CuGaAsBr (R3m)

This crystal was built from CuInAsBr (R3m; itself made from HgTe by substitution) by replacing In by Ga.

Method
PBE: plane-wave DFT (GPAW), gave the structure
HSE06: hybrid DFT (VASP), at the PBE geometry
PET-MAD-S 1.6: machine-learned potential, relaxed for itself
r2SCAN: meta-GGA DFT (VASP), at the PBE geometry

Computing times, on virtual CPUs of a shared server
Method | k-points | One run
PBE (GPAW) | 7×7×7 | 2 min on 2 CPUs
r2SCAN (VASP) | 7×7×7 | not given
HSE06 (VASP) | 4×4×4 | not given
PET-MAD-S 1.6 | n/a | under 1 s on 1 CPU
One run is the wall time to compute the 4-atom cell from scratch, at fixed geometry with those k-points, plus any analysis of its bands, orbitals and charges, which differs between methods.

The formation energy's elemental references include the Br2 molecule.

Properties
Property | Method and value
Band gap (eV) | PBE gives 0.36, HSE06 gives 1.42, r2SCAN gives 0.73
Formation energy (eV/atom) | PBE gives −0.317, PET-MAD-S 1.6 gives −0.399
Volume per atom (Å³) | PBE gives 24.33, PET-MAD-S 1.6 gives 23.25
Bulk modulus (GPa) | PET-MAD-S 1.6 gives 52
Harmonic-mean electron mass (m_e) | r2SCAN gives 0.073
Harmonic-mean hole mass (m_e) | r2SCAN gives 0.18

In PBE the gap is direct; the valence edge is mainly Cu d and As p; the conduction edge is mainly Ga s and As s.

Stability
At 0 K, PBE finds no imaginary vibration at the zone centre.

Structure
data_CuGaAsBr
_symmetry_space_group_name_H-M 'R3m'
_symmetry_Int_Tables_number 160
_cell_length_a 4.064
_cell_length_b 4.064
_cell_length_c 20.406
_cell_angle_alpha 90
_cell_angle_beta 90
_cell_angle_gamma 120
loop_
_atom_site_label
_atom_site_fract_x
_atom_site_fract_y
_atom_site_fract_z
Cu1 0 0 0.0098
As1 0 0 0.124
Br1 0 0 0.6235
Ga1 0 0 0.4928

Ga has 3 As at 2.46 and 1 Br at 2.67 Å; Cu has 1 As at 2.33 and 3 Br at 2.58 Å.